Relaxed structures: TaNbN2

Hydrostatic pressure was applied to TaNbN2. The atoms and the lattice relaxed at each pressure.

TaNbN2 (C2/m), unstable to distortion according to a learned potential, relaxed in PBE (GPAW):
{"group": "C2/m", "cell": {"a": 10.382, "b": 3.104, "c": 5.447, "beta": 98.98}, "sites": [["N", "2b", 0, 0.5, 0], ["N", "2c", 0, 0, 0.5], ["N", "4i", 0.2426, 0.5, 0.7194], ["Nb", "4i", 0.1353, 0, 0.8894], ["Ta", "4i", 0.1208, 0.5, 0.3437]]}

TaNbN2 (C2/m), at 1.5 GPa, relaxed in r2SCAN (VASP):
{"group": "C2/m", "cell": {"a": 10.341, "b": 3.091, "c": 5.451, "beta": 98.69}, "sites": [["N", "2b", 0, 0.5, 0], ["N", "2c", 0, 0, 0.5], ["N", "4i", 0.2422, 0.5, 0.7139], ["Nb", "4i", 0.1375, 0, 0.889], ["Ta", "4i", 0.1207, 0.5, 0.3383]]}

TaNbN2 (C2/m), at 1.5 GPa, relaxed in PBE (GPAW):
{"group": "C2/m", "cell": {"a": 10.374, "b": 3.098, "c": 5.437, "beta": 98.99}, "sites": [["N", "2b", 0, 0.5, 0], ["N", "2c", 0, 0, 0.5], ["N", "4i", 0.2424, 0.5, 0.7197], ["Nb", "4i", 0.135, 0, 0.8897], ["Ta", "4i", 0.1209, 0.5, 0.3442]]}

TaNbN2 (C2/m), at 3 GPa, relaxed in r2SCAN (VASP):
{"group": "C2/m", "cell": {"a": 10.326, "b": 3.087, "c": 5.442, "beta": 98.71}, "sites": [["N", "2b", 0, 0.5, 0], ["N", "2c", 0, 0, 0.5], ["N", "4i", 0.2421, 0.5, 0.714], ["Nb", "4i", 0.1373, 0, 0.8891], ["Ta", "4i", 0.1207, 0.5, 0.3387]]}

TaNbN2 (C2/m), at 3 GPa, relaxed in PBE (GPAW):
{"group": "C2/m", "cell": {"a": 10.358, "b": 3.094, "c": 5.426, "beta": 99.02}, "sites": [["N", "2b", 0, 0.5, 0], ["N", "2c", 0, 0, 0.5], ["N", "4i", 0.2423, 0.5, 0.72], ["Nb", "4i", 0.1349, 0, 0.8898], ["Ta", "4i", 0.1209, 0.5, 0.3448]]}

TaNbN2 (C2/m), at 6 GPa, relaxed in r2SCAN (VASP):
{"group": "C2/m", "cell": {"a": 10.298, "b": 3.078, "c": 5.424, "beta": 98.75}, "sites": [["N", "2b", 0, 0.5, 0], ["N", "2c", 0, 0, 0.5], ["N", "4i", 0.242, 0.5, 0.7143], ["Nb", "4i", 0.1371, 0, 0.8892], ["Ta", "4i", 0.1207, 0.5, 0.3395]]}

TaNbN2 (C2/m), at 6 GPa, relaxed in PBE (GPAW):
{"group": "C2/m", "cell": {"a": 10.321, "b": 3.086, "c": 5.408, "beta": 99.1}, "sites": [["N", "2b", 0, 0.5, 0], ["N", "2c", 0, 0, 0.5], ["N", "4i", 0.2424, 0.5, 0.7208], ["Nb", "4i", 0.1345, 0, 0.89], ["Ta", "4i", 0.1209, 0.5, 0.3461]]}
